Relaxed structures: GaAl6As7

In GaAl6As7, one As atom in 28 (site 1 of 3) was replaced by Si or Se. All runs used one cell of 56 atoms, in which the atoms and the lattice relaxed.

GaAl6As7 (R3), relaxed in r2SCAN:
{"group": "R3", "cell": {"a": 10.62, "c": 9.832}, "sites": [["Al", "9b", 0.0478, 0.238, 0.8097], ["Al", "9b", 0.1426, 0.7142, 0.1427], ["As", "3a", 0, 0, 0.3931], ["As", "9b", 0.0476, 0.2383, 0.0596], ["As", "9b", 0.143, 0.7144, 0.3927], ["Ga", "3a", 0, 0, 0.1429]]}

Si substituting for As (site 1 of 3) in GaAl6As7 (R3), 1 in 28, relaxed in r2SCAN:
56
Lattice="-10.6287 -0.0041 0.0043 5.3179 9.1874 -0.0025 -5.3102 -3.0633 -13.1245" pbc="T T T"
Al -6.831 -1.318 -11.252
Ga -10.625 -0.003 -11.252
Al -7.589 2.622 -11.251
Al -13.666 -2.628 -11.248
Al -3.791 1.301 -11.247
Al -11.374 3.939 -11.247
Al -4.554 5.252 -11.246
As -11.389 -2.188 -10.424
As -4.557 -0.881 -10.422
As -8.347 0.434 -10.428
As -12.142 1.75 -10.432
As -5.309 3.056 -10.435
As -9.101 4.372 -10.421
As -2.276 5.684 -10.431
Al -4.552 -0.887 -7.961
Al -8.352 0.436 -7.969
Al -1.512 1.749 -7.979
Ga -5.312 3.054 -7.977
Al -9.106 4.378 -7.961
Al -2.277 5.688 -7.971
Al -6.073 6.999 -7.967
As -2.276 -0.429 -7.153
As -3.035 3.496 -7.153
As -6.824 4.804 -7.152
As -6.074 0.867 -7.147
As -9.868 2.186 -7.144
As -0.01 6.119 -7.142
As -3.797 7.436 -7.146
Al -2.281 -0.47 -4.684
Al -6.068 0.864 -4.686
Al -9.858 2.197 -4.683
Al -3.03 3.496 -4.692
Al -6.839 4.838 -4.686
Ga 0.083 6.138 -4.665
Al -3.792 7.437 -4.684
As -10.631 0.006 -3.864
As -3.796 1.31 -3.865
As -7.583 2.623 -3.864
As -0.764 3.94 -3.872
As -4.549 5.242 -3.866
Si 2.279 6.559 -3.86
As -1.519 7.863 -3.871
Ga -10.629 -0.008 -1.404
Al -3.797 1.302 -1.404
Al -7.596 2.626 -1.404
Al -0.75 3.936 -1.413
Al -4.551 5.255 -1.405
Al 2.279 6.563 -1.436
Al -1.511 7.872 -1.412
As -8.35 0.434 -0.582
As -1.52 1.749 -0.586
As -5.313 3.062 -0.588
As 1.519 4.374 -0.574
As -2.271 5.684 -0.585
As -6.072 6.995 -0.574
As 0.759 8.309 -0.573

Si substituting for As (site 1 of 3) in GaAl6As7 (R3), 1 in 28, relaxed in PBEsol:
56
Lattice="-10.6197 -0.0039 0.0042 5.3132 9.1788 -0.0018 -5.3058 -3.0613 -13.1129" pbc="T T T"
Al -13.654 -2.626 -11.239
Al -6.825 -1.317 -11.244
Ga -10.616 -0.004 -11.243
Al -3.788 1.298 -11.237
Al -7.582 2.619 -11.241
Al -11.364 3.936 -11.237
Al -4.552 5.247 -11.236
As -11.38 -2.183 -10.414
As -4.554 -0.882 -10.411
As -8.343 0.432 -10.42
As -12.13 1.747 -10.425
As -5.304 3.052 -10.423
As -9.093 4.367 -10.41
As -2.274 5.678 -10.421
Al -4.548 -0.889 -7.952
Al -8.345 0.435 -7.962
Al -1.511 1.748 -7.973
Ga -5.308 3.05 -7.97
Al -9.098 4.376 -7.951
Al -2.277 5.683 -7.964
Al -6.071 6.992 -7.958
As -2.275 -0.428 -7.142
As -6.068 0.867 -7.141
As -9.86 2.184 -7.136
As -3.036 3.492 -7.147
As -6.815 4.795 -7.143
As -0.013 6.111 -7.128
As -3.795 7.429 -7.137
Al -2.282 -0.472 -4.676
Al -6.063 0.86 -4.681
Al -9.848 2.195 -4.676
Al -3.027 3.493 -4.688
Al -6.836 4.835 -4.679
Ga 0.083 6.132 -4.658
Al -3.791 7.432 -4.677
As -10.624 0.008 -3.859
As -3.792 1.309 -3.862
As -7.573 2.621 -3.862
As -0.762 3.94 -3.871
As -4.546 5.237 -3.863
Si 2.277 6.552 -3.858
As -1.516 7.849 -3.87
Ga -10.619 -0.008 -1.404
Al -3.794 1.301 -1.404
Al -7.589 2.624 -1.404
Al -0.748 3.932 -1.414
Al -4.547 5.251 -1.405
Al 2.278 6.558 -1.439
Al -1.509 7.866 -1.413
As -8.345 0.433 -0.584
As -1.517 1.745 -0.588
As -5.309 3.06 -0.584
As 1.519 4.373 -0.574
As -2.269 5.679 -0.585
As -6.068 6.992 -0.575
As 0.759 8.3 -0.572

Se substituting for As (site 1 of 3) in GaAl6As7 (R3), 1 in 28, relaxed in r2SCAN:
56
Lattice="-10.6413 0.0076 -0.0042 5.3141 9.1772 -0.0015 -5.3236 -3.0514 -13.0923" pbc="T T T"
Al -13.682 -2.605 -11.221
Al -6.841 -1.301 -11.22
Ga -10.64 0.012 -11.22
Al -3.802 1.326 -11.218
Al -7.609 2.635 -11.217
Al -0.765 3.94 -11.215
Al -4.558 5.252 -11.227
As -11.401 -2.18 -10.414
As -4.563 -0.863 -10.408
As -8.363 0.447 -10.408
As -12.167 1.759 -10.407
As -5.329 3.071 -10.407
As -9.128 4.386 -10.408
As -2.286 5.688 -10.409
Al -4.565 -0.852 -7.954
Al -8.368 0.446 -7.956
Al -9.127 4.366 -7.955
Al -2.297 5.683 -7.953
Al -6.076 7.002 -7.962
Al -1.528 1.746 -7.947
Ga -5.325 3.068 -7.949
As -0.006 6.123 -7.159
As -2.286 -0.451 -7.132
As -6.092 0.882 -7.136
As -9.892 2.187 -7.137
As -3.047 3.496 -7.135
As -6.855 4.824 -7.135
As -3.807 7.435 -7.137
Al -2.249 -0.364 -4.696
Al -6.083 0.901 -4.69
Al -9.884 2.191 -4.691
Al -3.045 3.495 -4.689
Al -6.784 4.765 -4.698
Ga -0.171 6.105 -4.734
Al -3.808 7.431 -4.688
As -10.635 0.004 -3.852
As -3.811 1.309 -3.851
As -7.615 2.632 -3.854
As -0.769 3.914 -3.852
As -4.556 5.25 -3.852
Se 2.286 6.553 -3.861
As -1.547 7.901 -3.853
Ga -10.633 0.022 -1.395
Al -3.793 1.321 -1.395
Al -7.593 2.629 -1.398
Al -0.763 3.944 -1.394
Al -4.556 5.247 -1.397
Al -1.531 7.868 -1.397
Al 2.292 6.56 -1.332
As -8.355 0.445 -0.585
As -1.519 1.756 -0.583
As -5.319 3.063 -0.585
As 1.519 4.368 -0.594
As -2.284 5.685 -0.582
As -6.072 7.003 -0.591
As 0.754 8.307 -0.601

Se substituting for As (site 1 of 3) in GaAl6As7 (R3), 1 in 28, relaxed in PBEsol:
56
Lattice="-10.6243 -0.0018 -0.0031 5.3137 9.1949 0.002 -5.3165 -3.0662 -13.1014" pbc="T T T"
Al -13.663 -2.627 -11.226
Al -6.831 -1.315 -11.224
Ga -10.624 -0.003 -11.224
Al -3.795 1.32 -11.225
Al -7.593 2.625 -11.221
Al -0.762 3.935 -11.222
Al -4.547 5.25 -11.228
As -11.383 -2.195 -10.423
As -4.554 -0.871 -10.417
As -8.35 0.435 -10.416
As -12.144 1.743 -10.412
As -5.317 3.068 -10.408
As -9.111 4.378 -10.416
As -2.274 5.69 -10.412
Al -4.559 -0.858 -7.964
Al -8.352 0.436 -7.964
Al -1.525 1.745 -7.953
Ga -5.312 3.067 -7.955
Al -9.109 4.359 -7.963
Al -2.284 5.687 -7.958
Al -6.057 7.003 -7.968
As 0.008 6.133 -7.161
As -2.28 -0.456 -7.138
As -6.079 0.883 -7.142
As -9.873 2.179 -7.141
As -3.038 3.499 -7.136
As -6.839 4.824 -7.143
As -3.79 7.442 -7.138
Al -2.248 -0.375 -4.698
Al -6.072 0.894 -4.694
Al -9.869 2.179 -4.693
Al -3.043 3.493 -4.686
Al -6.78 4.766 -4.703
Ga -0.142 6.105 -4.733
Al -3.79 7.436 -4.689
As -7.604 2.63 -3.852
Se 2.274 6.567 -3.862
As -1.524 7.908 -3.85
As -10.613 -0.012 -3.847
As -3.803 1.305 -3.849
As -0.763 3.921 -3.849
As -4.546 5.255 -3.849
Ga -10.618 0.009 -1.393
Al -3.785 1.318 -1.393
Al -7.58 2.622 -1.395
Al -0.762 3.945 -1.392
Al -4.546 5.244 -1.393
Al -1.523 7.875 -1.393
Al 2.289 6.572 -1.332
As -8.345 0.438 -0.582
As -1.512 1.754 -0.58
As -5.309 3.061 -0.578
As 1.52 4.376 -0.592
As -2.276 5.691 -0.577
As -6.054 7.008 -0.589
As 0.758 8.323 -0.594
